Relaxed structures: MgTbNi

Films of MgTbNi were cut with (001) or (110) faces. Each has the bulk's composition, and bare surfaces. The in-plane lattice was held at the bulk's, and all atoms relaxed.

MgTbNi (Cmcm), spin-polarized, relaxed in r2SCAN:
{"group": "Cmcm", "cell": {"a": 3.624, "b": 17.623, "c": 3.926}, "sites": [["Mg", "4c", 0, 0.2967, 0.75], ["Ni", "4c", 0, 0.4558, 0.75], ["Tb", "4c", 0, 0.0865, 0.75]]}

The (001) surface of MgTbNi (Cmcm), 9.9 Å film, spin-polarized, relaxed in PBEsol:
15
Lattice="8.8949 0.0001 0 -0.7079 3.4773 0 0 0 20.8892" pbc="T T F"
Mg 2.996 2.421 6.37
Tb 6.893 3.214 6.531
Ni 0.41 1.894 6.667
Mg 5.075 1.033 8.337
Tb 1.488 0.303 8.507
Ni 7.716 1.571 8.474
Ni 0.391 1.89 10.445
Mg 3.145 2.451 10.445
Tb 6.673 3.169 10.445
Tb 1.488 0.303 12.382
Ni 7.716 1.571 12.415
Mg 5.075 1.033 12.553
Ni 0.41 1.894 14.222
Tb 6.893 3.214 14.358
Mg 2.996 2.421 14.519

The (110) surface of MgTbNi (Cmcm), 10.4 Å film, spin-polarized, relaxed in PBEsol:
18
Lattice="3.9446 0 0 0 8.8949 0 0 0 22.838" pbc="T T F"
Tb 0.986 1.299 6.561
Mg 0.986 5.247 7.177
Ni 0.986 7.882 7.902
Ni 2.958 0.477 8.113
Mg 2.958 3.122 8.57
Tb 2.958 6.742 9.355
Tb 0.986 0.77 10.009
Mg 0.986 4.368 10.666
Ni 0.986 7.062 11.232
Ni 2.958 8.604 11.606
Mg 2.958 2.403 12.172
Tb 2.958 6.001 12.829
Tb 0.986 0.028 13.483
Mg 0.986 3.649 14.268
Ni 0.986 6.294 14.725
Ni 2.958 7.783 14.936
Mg 2.958 1.524 15.661
Tb 2.958 5.472 16.277
